Relaxed structures: FeB2

Films of FeB2 with (100) faces were cut to different thicknesses. Each has the bulk's composition, and bare surfaces. The in-plane lattice was held at the bulk's, and all atoms relaxed.

FeB2 (Pnma), relaxed in PBEsol (GPAW):
{"group": "Pnma", "cell": {"a": 4.789, "b": 4.787, "c": 3.715}, "sites": [["B", "8d", 0.1623, 0.0688, 0.3921], ["Fe", "4c", 0.0206, 0.25, 0.8762]]}

The (100) surface of FeB2 (Pnma), 4.8 Å film, relaxed in r2SCAN (VASP):
12
Lattice="4.7818 0 0 0 3.7153 0 0 0 16.9455" pbc="T T F"
B 0.371 0.465 6.685
B 2.02 0.465 6.685
Fe 1.195 2.3 7.194
Fe 3.586 1.393 7.425
B 2.745 3.261 7.966
B 4.427 3.261 7.966
B 0.354 1.404 8.98
B 2.037 1.404 8.98
Fe 1.195 3.251 9.521
Fe 3.586 0.442 9.751
B 2.762 2.323 10.26
B 4.411 2.323 10.26

The (100) surface of FeB2 (Pnma), 4.8 Å film, relaxed in PBEsol (GPAW):
12
Lattice="4.7875 0 0 0 3.715 0 0 0 16.9455" pbc="T T F"
B 0.366 0.461 6.683
B 2.028 0.461 6.683
Fe 1.197 2.3 7.174
Fe 3.591 1.393 7.434
B 2.746 3.265 7.981
B 4.435 3.265 7.981
B 0.352 1.407 8.965
B 2.042 1.407 8.965
Fe 1.197 3.251 9.512
Fe 3.591 0.443 9.772
B 2.76 2.319 10.262
B 4.422 2.319 10.262

The (100) surface of FeB2 (Pnma), 7.2 Å film, relaxed in r2SCAN (VASP):
18
Lattice="4.7818 0 0 0 3.7153 0 0 0 19.3344" pbc="T T F"
B 0.37 0.449 6.691
B 2.021 0.449 6.691
Fe 1.195 2.303 7.199
Fe 3.586 1.382 7.411
B 2.744 3.248 7.998
B 4.429 3.248 7.998
B 0.332 1.463 8.915
B 2.059 1.463 8.915
Fe 1.195 3.262 9.583
Fe 3.586 0.453 9.752
B 2.723 2.252 10.42
B 4.45 2.252 10.42
B 0.353 0.467 11.336
B 2.038 0.467 11.336
Fe 1.195 2.333 11.923
Fe 3.586 1.412 12.136
B 2.761 3.267 12.643
B 4.412 3.267 12.643

The (100) surface of FeB2 (Pnma), 7.2 Å film, relaxed in PBEsol (GPAW):
18
Lattice="4.7875 0 0 0 3.715 0 0 0 19.3344" pbc="T T F"
B 0.366 0.444 6.693
B 2.028 0.444 6.693
Fe 1.197 2.298 7.183
Fe 3.591 1.379 7.421
B 2.746 3.244 8.01
B 4.436 3.244 8.01
B 0.331 1.463 8.909
B 2.063 1.463 8.909
Fe 1.197 3.267 9.573
Fe 3.591 0.448 9.761
B 2.725 2.252 10.426
B 4.456 2.252 10.426
B 0.352 0.471 11.324
B 2.042 0.471 11.324
Fe 1.197 2.336 11.914
Fe 3.591 1.417 12.152
B 2.76 3.271 12.642
B 4.422 3.271 12.642

The (100) surface of FeB2 (Pnma), 9.6 Å film, relaxed in r2SCAN (VASP):
24
Lattice="4.7818 0 0 0 3.7153 0 0 0 21.7233" pbc="T T F"
B 0.37 0.449 6.682
B 2.021 0.449 6.682
Fe 1.195 2.303 7.19
Fe 3.586 1.387 7.404
B 2.743 3.251 7.991
B 4.43 3.251 7.991
B 0.328 1.473 8.915
B 2.063 1.473 8.915
Fe 1.195 3.261 9.572
Fe 3.586 0.464 9.748
B 2.722 2.265 10.444
B 4.451 2.265 10.444
B 0.331 0.407 11.279
B 2.06 0.407 11.279
Fe 1.195 2.321 11.975
Fe 3.586 1.403 12.152
B 2.719 3.331 12.808
B 4.454 3.331 12.808
B 0.352 1.394 13.732
B 2.039 1.394 13.732
Fe 1.195 3.245 14.319
Fe 3.586 0.446 14.534
B 2.761 2.306 15.042
B 4.412 2.306 15.042

The (100) surface of FeB2 (Pnma), 9.6 Å film, relaxed in PBEsol (GPAW):
24
Lattice="4.7875 0 0 0 3.715 0 0 0 21.7233" pbc="T T F"
B 0.366 0.446 6.686
B 2.028 0.446 6.686
Fe 1.197 2.301 7.176
Fe 3.591 1.386 7.414
B 2.745 3.249 8.004
B 4.436 3.249 8.004
B 0.328 1.474 8.909
B 2.066 1.474 8.909
Fe 1.197 3.267 9.564
Fe 3.591 0.462 9.759
B 2.725 2.269 10.447
B 4.456 2.269 10.447
B 0.331 0.411 11.276
B 2.062 0.411 11.276
Fe 1.197 2.319 11.964
Fe 3.591 1.41 12.159
B 2.722 3.331 12.815
B 4.46 3.331 12.815
B 0.352 1.392 13.719
B 2.042 1.392 13.719
Fe 1.197 3.243 14.309
Fe 3.591 0.443 14.547
B 2.759 2.303 15.037
B 4.422 2.303 15.037

The (100) surface of FeB2 (Pnma), 11.9 Å film, relaxed in r2SCAN (VASP):
30
Lattice="4.7818 0 0 0 3.7153 0 0 0 24.1122" pbc="T T F"
B 0.37 0.446 6.683
B 2.021 0.446 6.683
Fe 1.195 2.301 7.191
Fe 3.586 1.384 7.406
B 2.743 3.248 7.992
B 4.429 3.248 7.992
B 0.329 1.471 8.915
B 2.062 1.471 8.915
Fe 1.195 3.259 9.57
Fe 3.586 0.461 9.748
B 2.723 2.262 10.439
B 4.45 2.262 10.439
B 0.328 0.398 11.279
B 2.063 0.398 11.279
Fe 1.195 2.322 11.964
Fe 3.586 1.393 12.148
B 2.719 3.317 12.833
B 4.453 3.317 12.833
B 0.332 1.453 13.673
B 2.059 1.453 13.673
Fe 1.195 3.254 14.364
Fe 3.586 0.456 14.542
B 2.719 2.245 15.197
B 4.453 2.245 15.197
B 0.352 0.467 16.12
B 2.038 0.467 16.12
Fe 1.195 2.332 16.706
Fe 3.586 1.414 16.921
B 2.761 3.27 17.429
B 4.412 3.27 17.429

The (100) surface of FeB2 (Pnma), 11.9 Å film, relaxed in PBEsol (GPAW):
30
Lattice="4.7875 0 0 0 3.715 0 0 0 24.1122" pbc="T T F"
B 0.366 0.441 6.685
B 2.028 0.441 6.685
Fe 1.197 2.297 7.176
Fe 3.591 1.379 7.412
B 2.746 3.244 8.001
B 4.435 3.244 8.001
B 0.328 1.469 8.905
B 2.065 1.469 8.905
Fe 1.197 3.263 9.562
Fe 3.591 0.456 9.757
B 2.726 2.263 10.441
B 4.456 2.263 10.441
B 0.329 0.401 11.276
B 2.065 0.401 11.276
Fe 1.197 2.319 11.957
Fe 3.591 1.396 12.155
B 2.723 3.314 12.837
B 4.459 3.314 12.837
B 0.332 1.452 13.672
B 2.062 1.452 13.672
Fe 1.197 3.259 14.355
Fe 3.591 0.452 14.55
B 2.722 2.246 15.207
B 4.459 2.246 15.207
B 0.352 0.471 16.112
B 2.042 0.471 16.112
Fe 1.197 2.336 16.7
Fe 3.591 1.418 16.936
B 2.76 3.274 17.428
B 4.421 3.274 17.428
